Relaxed structures: NaSrHgBi

Biaxial strain was applied to NaSrHgBi in the (001) plane. Positive strain is tensile. The atoms and the rest of the lattice relaxed, so that the only stress is the imposed one.

NaSrHgBi (F-43m), relaxed in HSE06 (VASP):
{"group": "F-43m", "cell": {"a": 7.924}, "sites": [["Bi", "4d", 0.25, 0.25, 0.75], ["Hg", "4c", 0.25, 0.25, 0.25], ["Na", "4a", 0, 0, 0], ["Sr", "4b", 0, 0, 0.5]]}

NaSrHgBi (F-43m), relaxed in PBEsol (VASP):
{"group": "F-43m", "cell": {"a": 7.789}, "sites": [["Bi", "4d", 0.25, 0.25, 0.75], ["Hg", "4c", 0.25, 0.25, 0.25], ["Na", "4a", 0, 0, 0], ["Sr", "4b", 0, 0, 0.5]]}

NaSrHgBi (F-43m), -1.5% biaxial strain in the (001) plane, relaxed in HSE06 (VASP):
{"group": "I-4m2", "cell": {"a": 5.519, "c": 7.989}, "sites": [["Bi", "2c", 0, 0.5, 0.25], ["Hg", "2d", 0, 0.5, 0.75], ["Na", "2a", 0, 0, 0], ["Sr", "2b", 0, 0, 0.5]]}

NaSrHgBi (F-43m), -1.5% biaxial strain in the (001) plane, relaxed in PBEsol (VASP):
{"group": "I-4m2", "cell": {"a": 5.425, "c": 7.864}, "sites": [["Bi", "2c", 0, 0.5, 0.25], ["Hg", "2d", 0, 0.5, 0.75], ["Na", "2a", 0, 0, 0], ["Sr", "2b", 0, 0, 0.5]]}

NaSrHgBi (F-43m), -1.5% biaxial strain in the (001) plane, relaxed in r2SCAN (VASP):
{"group": "I-4m2", "cell": {"a": 5.497, "c": 7.957}, "sites": [["Bi", "2c", 0, 0.5, 0.25], ["Hg", "2d", 0, 0.5, 0.75], ["Na", "2a", 0, 0, 0], ["Sr", "2b", 0, 0, 0.5]]}

NaSrHgBi (F-43m), -3% biaxial strain in the (001) plane, relaxed in HSE06 (VASP):
{"group": "I-4m2", "cell": {"a": 5.435, "c": 8.062}, "sites": [["Bi", "2c", 0, 0.5, 0.25], ["Hg", "2d", 0, 0.5, 0.75], ["Na", "2a", 0, 0, 0], ["Sr", "2b", 0, 0, 0.5]]}

NaSrHgBi (F-43m), -3% biaxial strain in the (001) plane, relaxed in PBEsol (VASP):
{"group": "I-4m2", "cell": {"a": 5.342, "c": 7.95}, "sites": [["Bi", "2c", 0, 0.5, 0.25], ["Hg", "2d", 0, 0.5, 0.75], ["Na", "2a", 0, 0, 0], ["Sr", "2b", 0, 0, 0.5]]}

NaSrHgBi (F-43m), -3% biaxial strain in the (001) plane, relaxed in r2SCAN (VASP):
{"group": "I-4m2", "cell": {"a": 5.413, "c": 8.032}, "sites": [["Bi", "2c", 0, 0.5, 0.25], ["Hg", "2d", 0, 0.5, 0.75], ["Na", "2a", 0, 0, 0], ["Sr", "2b", 0, 0, 0.5]]}

NaSrHgBi (F-43m), -4.5% biaxial strain in the (001) plane, relaxed in HSE06 (VASP):
{"group": "I-4m2", "cell": {"a": 5.351, "c": 8.146}, "sites": [["Bi", "2c", 0, 0.5, 0.25], ["Hg", "2d", 0, 0.5, 0.75], ["Na", "2a", 0, 0, 0], ["Sr", "2b", 0, 0, 0.5]]}

NaSrHgBi (F-43m), -4.5% biaxial strain in the (001) plane, relaxed in PBEsol (VASP):
{"group": "I-4m2", "cell": {"a": 5.26, "c": 8.05}, "sites": [["Bi", "2c", 0, 0.5, 0.25], ["Hg", "2d", 0, 0.5, 0.75], ["Na", "2a", 0, 0, 0], ["Sr", "2b", 0, 0, 0.5]]}

NaSrHgBi (F-43m), -4.5% biaxial strain in the (001) plane, relaxed in r2SCAN (VASP):
{"group": "I-4m2", "cell": {"a": 5.33, "c": 8.117}, "sites": [["Bi", "2c", 0, 0.5, 0.25], ["Hg", "2d", 0, 0.5, 0.75], ["Na", "2a", 0, 0, 0], ["Sr", "2b", 0, 0, 0.5]]}

NaSrHgBi (F-43m), -4.5% biaxial strain in the (001) plane, other dimensions held, relaxed in HSE06 (VASP):
{"group": "I-4m2", "cell": {"a": 5.351, "c": 7.924}, "sites": [["Bi", "2c", 0, 0.5, 0.25], ["Hg", "2d", 0, 0.5, 0.75], ["Na", "2a", 0, 0, 0], ["Sr", "2b", 0, 0, 0.5]]}

NaSrHgBi (F-43m), -4.5% biaxial strain in the (001) plane, other dimensions held, relaxed in PBEsol (VASP):
{"group": "I-4m2", "cell": {"a": 5.26, "c": 7.789}, "sites": [["Bi", "2c", 0, 0.5, 0.25], ["Hg", "2d", 0, 0.5, 0.75], ["Na", "2a", 0, 0, 0], ["Sr", "2b", 0, 0, 0.5]]}

NaSrHgBi (F-43m), -4.5% biaxial strain in the (001) plane, other dimensions held, relaxed in r2SCAN (VASP):
{"group": "I-4m2", "cell": {"a": 5.33, "c": 7.892}, "sites": [["Bi", "2c", 0, 0.5, 0.25], ["Hg", "2d", 0, 0.5, 0.75], ["Na", "2a", 0, 0, 0], ["Sr", "2b", 0, 0, 0.5]]}
